Computed properties of BaHgIn3 (I-4m2)

BaHgIn3 was built from BaZnIn3 (I-4m2) by replacing Zn by Hg.

The geometry is from PBEsol (420 eV cutoff) under symmetry constraints. Values from the hybrid HSE06, the machine-learned potential MACE-MPA-0 and r2SCAN follow a separate relaxation.

Computing times, on virtual CPUs of a shared Intel Xeon server
Method | k-points | One run
PBEsol | 8×8×8 | 2.3 min on 1 CPU
r2SCAN | 8×8×8 | 3.1 min on 1 CPU
HISS | 7×7×7 | 2.6 min on 8 CPUs
HSE06 | 7×7×7 | 2.6 min on 8 CPUs
MACE-MPA-0 | n/a | 2.1 s on 1 CPU
One run is the wall time to compute the 5-atom cell from scratch, at fixed geometry with those k-points, plus any analysis of its bands, orbitals and charges, which differs between methods.

HSE06 tends to make a metal's bands too wide and its moments too large, so a GGA is often nearer to measurement. The density of states is a broadened average over interpolated bands, and can be 20% or more from the value at the Fermi level itself.

data_BaHgIn3
_symmetry_space_group_name_H-M 'I-4m2'
_symmetry_Int_Tables_number 119
_cell_length_a 4.885
_cell_length_b 4.885
_cell_length_c 11.963
_cell_angle_alpha 90
_cell_angle_beta 90
_cell_angle_gamma 90
loop_
_atom_site_label
_atom_site_fract_x
_atom_site_fract_y
_atom_site_fract_z
Hg1 0.5 0 0.25
In1 0 0.5 0.25
In2 0 0 0.3825
Ba1 0 0 0

Property | Method and value
Formation energy (eV/atom) | PBEsol gives −0.422, HSE06 gives −0.450, MACE-MPA-0 gives −0.369, r2SCAN gives −0.491
Volume per atom (Å³) | PBEsol gives 28.55, HSE06 gives 29.77, MACE-MPA-0 gives 30.60, r2SCAN gives 29.70
Bulk modulus (GPa) | PBEsol gives 42, MACE-MPA-0 gives 32, r2SCAN gives 40
Density of states at E_F (states/eV per atom) | PBEsol gives 0.38, HSE06 gives 0.32, r2SCAN gives 0.38
Shear modulus (GPa) | PBEsol gives 13, MACE-MPA-0 gives 14, r2SCAN gives 13
Debye temperature from elasticity (K) | PBEsol gives 141, MACE-MPA-0 gives 145, r2SCAN gives 139
Highest phonon at Γ (cm⁻¹) | PBEsol gives 160, HSE06 gives 154, MACE-MPA-0 gives 143, r2SCAN gives 154

It has no band gap in PBEsol. It has none in HISS or HSE06 either.

At 0 K, PBEsol finds no imaginary vibration at the zone centre.